Relaxed structures: MgS2O7

In MgS2O7, one Mg atom in 4 (site 1 of 2) was replaced by Ca or Au. All runs used one cell of 40 atoms, in which the atoms and the lattice relaxed.

MgS2O7 (P-1), relaxed in HSE06:
{"group": "P-1", "cell": {"a": 4.941, "b": 6.935, "c": 8.364, "alpha": 91.99, "beta": 94.8, "gamma": 105.06}, "sites": [["Mg", "1a", 0, 0, 0], ["Mg", "1h", 0.5, 0.5, 0.5], ["O", "2i", 0.0799, 0.798, 0.1617], ["O", "2i", 0.1749, 0.869, 0.8227], ["O", "2i", 0.1833, 0.3186, 0.6141], ["O", "2i", 0.2078, 0.551, 0.3244], ["O", "2i", 0.2218, 0.5305, 0.8596], ["O", "2i", 0.3866, 0.1921, 0.0729], ["O", "2i", 0.4419, 0.7299, 0.6456], ["S", "2i", 0.0123, 0.3619, 0.7349], ["S", "2i", 0.3753, 0.7532, 0.8085]]}

MgS2O7 (P-1), relaxed in PBEsol:
{"group": "P-1", "cell": {"a": 4.939, "b": 6.966, "c": 8.331, "alpha": 92.08, "beta": 94.78, "gamma": 105.11}, "sites": [["Mg", "1a", 0, 0, 0], ["Mg", "1h", 0.5, 0.5, 0.5], ["O", "2i", 0.0853, 0.8011, 0.1615], ["O", "2i", 0.1656, 0.8662, 0.8205], ["O", "2i", 0.1801, 0.3173, 0.6116], ["O", "2i", 0.2121, 0.5496, 0.3227], ["O", "2i", 0.223, 0.528, 0.8636], ["O", "2i", 0.3898, 0.189, 0.0683], ["O", "2i", 0.4431, 0.7295, 0.645], ["S", "2i", 0.0092, 0.3607, 0.735], ["S", "2i", 0.3727, 0.753, 0.8095]]}

MgS2O7 (P-1), relaxed in r2SCAN:
{"group": "P-1", "cell": {"a": 4.916, "b": 6.954, "c": 8.266, "alpha": 92.17, "beta": 94.77, "gamma": 105.45}, "sites": [["Mg", "1a", 0, 0, 0], ["Mg", "1h", 0.5, 0.5, 0.5], ["O", "2i", 0.0885, 0.8032, 0.1619], ["O", "2i", 0.1625, 0.8633, 0.8199], ["O", "2i", 0.1711, 0.3181, 0.609], ["O", "2i", 0.219, 0.5516, 0.3195], ["O", "2i", 0.2207, 0.5266, 0.8634], ["O", "2i", 0.3935, 0.1888, 0.0657], ["O", "2i", 0.445, 0.7294, 0.6462], ["S", "2i", 0.0036, 0.3594, 0.7352], ["S", "2i", 0.371, 0.7522, 0.8104]]}

Ca substituting for Mg (site 1 of 2) in MgS2O7 (P-1), 1 in 4, relaxed in HSE06:
{"group": "P-1", "cell": {"a": 7.51, "b": 9.506, "c": 9.785, "alpha": 111.47, "beta": 110.48, "gamma": 97.99}, "sites": [["Ca", "1a", 0, 0, 0], ["Mg", "1f", 0.5, 0, 0.5], ["Mg", "2i", 0.2553, 0.5173, 0.755], ["O", "2i", 0.0358, 0.8465, 0.5656], ["O", "2i", 0.0486, 0.5995, 0.3747], ["O", "2i", 0.1153, 0.1994, 0.2638], ["O", "2i", 0.1243, 0.1789, 0.9219], ["O", "2i", 0.2252, 0.686, 0.6649], ["O", "2i", 0.2532, 0.6633, 0.9716], ["O", "2i", 0.2596, 0.0876, 0.4452], ["O", "2i", 0.2776, 0.3663, 0.5527], ["O", "2i", 0.2896, 0.3493, 0.8428], ["O", "2i", 0.299, 0.946, 0.0757], ["O", "2i", 0.3363, 0.8343, 0.5408], ["O", "2i", 0.3966, 0.8293, 0.2607], ["O", "2i", 0.4149, 0.1405, 0.8912], ["O", "2i", 0.44, 0.3777, 0.1187], ["S", "2i", 0.1718, 0.7306, 0.5336], ["S", "2i", 0.1721, 0.2075, 0.4234], ["S", "2i", 0.3099, 0.275, 0.949], ["S", "2i", 0.3656, 0.8202, 0.1036]]}

Ca substituting for Mg (site 1 of 2) in MgS2O7 (P-1), 1 in 4, relaxed in PBEsol:
{"group": "P-1", "cell": {"a": 7.537, "b": 9.471, "c": 9.782, "alpha": 111.36, "beta": 110.64, "gamma": 98.17}, "sites": [["Ca", "1a", 0, 0, 0], ["Mg", "1f", 0.5, 0, 0.5], ["Mg", "2i", 0.2555, 0.517, 0.7548], ["O", "2i", 0.037, 0.8512, 0.5665], ["O", "2i", 0.0482, 0.5995, 0.3733], ["O", "2i", 0.112, 0.2006, 0.2606], ["O", "2i", 0.1213, 0.1758, 0.9185], ["O", "2i", 0.2238, 0.6867, 0.6674], ["O", "2i", 0.2515, 0.6612, 0.9702], ["O", "2i", 0.2596, 0.0849, 0.4412], ["O", "2i", 0.2787, 0.3677, 0.5526], ["O", "2i", 0.2927, 0.3484, 0.8411], ["O", "2i", 0.2964, 0.9482, 0.0793], ["O", "2i", 0.34, 0.8367, 0.544], ["O", "2i", 0.3976, 0.8257, 0.2625], ["O", "2i", 0.4146, 0.1354, 0.8907], ["O", "2i", 0.4398, 0.3767, 0.1204], ["S", "2i", 0.1715, 0.2069, 0.4214], ["S", "2i", 0.1721, 0.7318, 0.5347], ["S", "2i", 0.31, 0.2732, 0.9482], ["S", "2i", 0.3644, 0.82, 0.1047]]}

Ca substituting for Mg (site 1 of 2) in MgS2O7 (P-1), 1 in 4, relaxed in r2SCAN:
{"group": "P-1", "cell": {"a": 7.476, "b": 9.371, "c": 9.845, "alpha": 111.93, "beta": 111.26, "gamma": 97.42}, "sites": [["Ca", "1a", 0, 0, 0], ["Mg", "1f", 0.5, 0, 0.5], ["Mg", "2i", 0.2589, 0.5197, 0.7551], ["O", "2i", 0.0379, 0.8484, 0.5655], ["O", "2i", 0.0498, 0.5889, 0.3816], ["O", "2i", 0.1038, 0.2041, 0.2611], ["O", "2i", 0.112, 0.1776, 0.9161], ["O", "2i", 0.2429, 0.6958, 0.6759], ["O", "2i", 0.2547, 0.0811, 0.4327], ["O", "2i", 0.2553, 0.6665, 0.9698], ["O", "2i", 0.2771, 0.3426, 0.8312], ["O", "2i", 0.2819, 0.3675, 0.5534], ["O", "2i", 0.3075, 0.9568, 0.0882], ["O", "2i", 0.3372, 0.8317, 0.5355], ["O", "2i", 0.4064, 0.1339, 0.8893], ["O", "2i", 0.4084, 0.8265, 0.2627], ["O", "2i", 0.4319, 0.3832, 0.1128], ["S", "2i", 0.1688, 0.2073, 0.4196], ["S", "2i", 0.1773, 0.7297, 0.5368], ["S", "2i", 0.2995, 0.2735, 0.9426], ["S", "2i", 0.3727, 0.8243, 0.1075]]}

Ca substituting for Mg (site 1 of 2) in MgS2O7 (P-1), 1 in 4, relaxed in r2SCAN+D3(BJ):
{"group": "P-1", "cell": {"a": 7.298, "b": 9.282, "c": 9.899, "alpha": 112.9, "beta": 111.62, "gamma": 96.22}, "sites": [["Ca", "1a", 0, 0, 0], ["Mg", "1f", 0.5, 0, 0.5], ["Mg", "2i", 0.2597, 0.5192, 0.7547], ["O", "2i", 0.0508, 0.8467, 0.5643], ["O", "2i", 0.0567, 0.5745, 0.3876], ["O", "2i", 0.091, 0.201, 0.2611], ["O", "2i", 0.0988, 0.1911, 0.9288], ["O", "2i", 0.2375, 0.0663, 0.4234], ["O", "2i", 0.2457, 0.3348, 0.8187], ["O", "2i", 0.2568, 0.6717, 0.9688], ["O", "2i", 0.2682, 0.6992, 0.682], ["O", "2i", 0.2837, 0.36, 0.5546], ["O", "2i", 0.3225, 0.9674, 0.0968], ["O", "2i", 0.3485, 0.8168, 0.5247], ["O", "2i", 0.3938, 0.1369, 0.8946], ["O", "2i", 0.425, 0.4036, 0.1076], ["O", "2i", 0.4264, 0.829, 0.2635], ["S", "2i", 0.1588, 0.2009, 0.4177], ["S", "2i", 0.1913, 0.7224, 0.537], ["S", "2i", 0.2835, 0.2811, 0.9422], ["S", "2i", 0.3843, 0.8288, 0.1091]]}

Au substituting for Mg (site 1 of 2) in MgS2O7 (P-1), 1 in 4, spin-polarized, relaxed in HSE06:
{"group": "P-1", "cell": {"a": 7.472, "b": 9.549, "c": 9.748, "alpha": 112.5, "beta": 112.17, "gamma": 95.88}, "sites": [["Au", "1a", 0, 0, 0], ["Mg", "1f", 0.5, 0, 0.5], ["Mg", "2i", 0.2652, 0.5192, 0.7527], ["O", "2i", 0.0337, 0.8479, 0.575], ["O", "2i", 0.0403, 0.6006, 0.3711], ["O", "2i", 0.098, 0.1956, 0.2435], ["O", "2i", 0.1123, 0.1865, 0.8856], ["O", "2i", 0.2392, 0.6872, 0.665], ["O", "2i", 0.2441, 0.6715, 0.9612], ["O", "2i", 0.2648, 0.0902, 0.4316], ["O", "2i", 0.2692, 0.3667, 0.5351], ["O", "2i", 0.2941, 0.9567, 0.0733], ["O", "2i", 0.3227, 0.3557, 0.8399], ["O", "2i", 0.3267, 0.8353, 0.5357], ["O", "2i", 0.3867, 0.8341, 0.2565], ["O", "2i", 0.4209, 0.1364, 0.8889], ["O", "2i", 0.4294, 0.3722, 0.1143], ["S", "2i", 0.1656, 0.2056, 0.4089], ["S", "2i", 0.1717, 0.7312, 0.5325], ["S", "2i", 0.3096, 0.2764, 0.9367], ["S", "2i", 0.3589, 0.8261, 0.0991]]}

Au substituting for Mg (site 1 of 2) in MgS2O7 (P-1), 1 in 4, spin-polarized, relaxed in PBEsol:
{"group": "P-1", "cell": {"a": 7.481, "b": 9.505, "c": 9.757, "alpha": 112.59, "beta": 112.44, "gamma": 95.73}, "sites": [["Au", "1a", 0, 0, 0], ["Mg", "1f", 0.5, 0, 0.5], ["Mg", "2i", 0.2662, 0.5201, 0.753], ["O", "2i", 0.0352, 0.8518, 0.5746], ["O", "2i", 0.0399, 0.5977, 0.3693], ["O", "2i", 0.09, 0.1984, 0.2396], ["O", "2i", 0.1058, 0.186, 0.8822], ["O", "2i", 0.2427, 0.6736, 0.9586], ["O", "2i", 0.2436, 0.6893, 0.6677], ["O", "2i", 0.2624, 0.0861, 0.4237], ["O", "2i", 0.2692, 0.3679, 0.5344], ["O", "2i", 0.2978, 0.9649, 0.0798], ["O", "2i", 0.3246, 0.3557, 0.8389], ["O", "2i", 0.3291, 0.8359, 0.5339], ["O", "2i", 0.3904, 0.8321, 0.2578], ["O", "2i", 0.4171, 0.1307, 0.8879], ["O", "2i", 0.4274, 0.3726, 0.1161], ["S", "2i", 0.1626, 0.2047, 0.4059], ["S", "2i", 0.1734, 0.7313, 0.532], ["S", "2i", 0.3066, 0.276, 0.936], ["S", "2i", 0.3611, 0.8291, 0.1005]]}

Au substituting for Mg (site 1 of 2) in MgS2O7 (P-1), 1 in 4, spin-polarized, relaxed in r2SCAN:
{"group": "P-1", "cell": {"a": 7.454, "b": 9.414, "c": 9.731, "alpha": 62.32, "beta": 67.86, "gamma": 84.03}, "sites": [["Au", "1a", 0, 0, 0], ["Mg", "1b", 0, 0, 0.5], ["Mg", "2i", 0.4833, 0.5241, 0.246], ["O", "2i", 0.134, 0.1684, 0.2574], ["O", "2i", 0.1538, 0.2016, 0.7584], ["O", "2i", 0.1569, 0.0902, 0.5765], ["O", "2i", 0.2067, 0.837, 0.47], ["O", "2i", 0.2192, 0.0315, 0.0842], ["O", "2i", 0.2263, 0.8187, 0.8712], ["O", "2i", 0.262, 0.3727, 0.4637], ["O", "2i", 0.2875, 0.324, 0.9591], ["O", "2i", 0.3106, 0.6326, 0.1091], ["O", "2i", 0.3345, 0.5928, 0.6263], ["O", "2i", 0.4226, 0.6964, 0.3277], ["O", "2i", 0.4588, 0.1511, 0.571], ["O", "2i", 0.4707, 0.1271, 0.1186], ["O", "2i", 0.4862, 0.6448, 0.8359], ["S", "2i", 0.2415, 0.2087, 0.5927], ["S", "2i", 0.262, 0.1686, 0.103], ["S", "2i", 0.3604, 0.7319, 0.4672], ["S", "2i", 0.3713, 0.7277, 0.9291]]}

Au substituting for Mg (site 1 of 2) in MgS2O7 (P-1), 1 in 4, spin-polarized, relaxed in r2SCAN+D3(BJ):
{"group": "P-1", "cell": {"a": 7.38, "b": 9.344, "c": 9.673, "alpha": 62.18, "beta": 68.13, "gamma": 83.96}, "sites": [["Au", "1a", 0, 0, 0], ["Mg", "1b", 0, 0, 0.5], ["Mg", "2i", 0.4782, 0.5265, 0.2458], ["O", "2i", 0.1385, 0.1692, 0.2581], ["O", "2i", 0.1484, 0.0917, 0.5817], ["O", "2i", 0.1521, 0.2066, 0.7601], ["O", "2i", 0.2063, 0.8364, 0.4767], ["O", "2i", 0.2208, 0.8191, 0.8655], ["O", "2i", 0.2213, 0.0282, 0.0871], ["O", "2i", 0.2546, 0.377, 0.4636], ["O", "2i", 0.2906, 0.3232, 0.9584], ["O", "2i", 0.3039, 0.632, 0.1069], ["O", "2i", 0.3393, 0.5866, 0.6227], ["O", "2i", 0.4176, 0.7026, 0.3225], ["O", "2i", 0.4554, 0.1537, 0.5703], ["O", "2i", 0.4767, 0.1251, 0.1195], ["O", "2i", 0.4859, 0.6457, 0.8327], ["S", "2i", 0.2361, 0.2123, 0.5943], ["S", "2i", 0.2656, 0.1672, 0.104], ["S", "2i", 0.361, 0.7312, 0.4668], ["S", "2i", 0.3668, 0.7283, 0.9258]]}
